Relaxed structures: TiS2

In TiS2, every Ti atom was replaced by Mn or Mo. Each began in the structure of TiS2, and the atoms and the lattice relaxed within its symmetry.

TiS2 (R-3m), unstable to distortion according to a learned potential, relaxed in r2SCAN+rVV10:
{"group": "R-3m", "cell": {"a": 3.41, "c": 18.907}, "sites": [["S", "6c", 0, 0, 0.4076], ["Ti", "3a", 0, 0, 0]]}

TiS2 (R-3m), unstable to distortion according to a learned potential, relaxed in rVV10:
{"group": "R-3m", "cell": {"a": 3.438, "c": 18.609}, "sites": [["S", "6c", 0, 0, 0.4098], ["Ti", "3a", 0, 0, 0]]}

MnS2 (R-3m), spin-polarized, relaxed in r2SCAN+rVV10:
{"group": "R-3m", "cell": {"a": 3.349, "c": 18.614}, "sites": [["Mn", "3a", 0, 0, 0], ["S", "6c", 0, 0, 0.4038]]}

MoS2 (R-3m), unstable to distortion according to a learned potential, relaxed in r2SCAN+rVV10:
{"group": "R-3m", "cell": {"a": 3.194, "c": 19.925}, "sites": [["Mo", "3a", 0, 0, 0], ["S", "6c", 0, 0, 0.4119]]}

MoS2 (R-3m), unstable to distortion according to a learned potential, relaxed in rVV10:
{"group": "R-3m", "cell": {"a": 3.231, "c": 19.733}, "sites": [["Mo", "3a", 0, 0, 0], ["S", "6c", 0, 0, 0.414]]}

MnS2 (R-3m), held on the lattice of TiS2, spin-polarized, relaxed in r2SCAN+rVV10:
{"group": "R-3m", "cell": {"a": 3.41, "c": 18.909}, "sites": [["Mn", "3a", 0, 0, 0], ["S", "6c", 0, 0, 0.4015]]}

MnS2 (R-3m), held on the lattice of TiS2, spin-polarized, relaxed in rVV10:
{"group": "R-3m", "cell": {"a": 3.438, "c": 18.607}, "sites": [["Mn", "3a", 0, 0, 0], ["S", "6c", 0, 0, 0.4033]]}
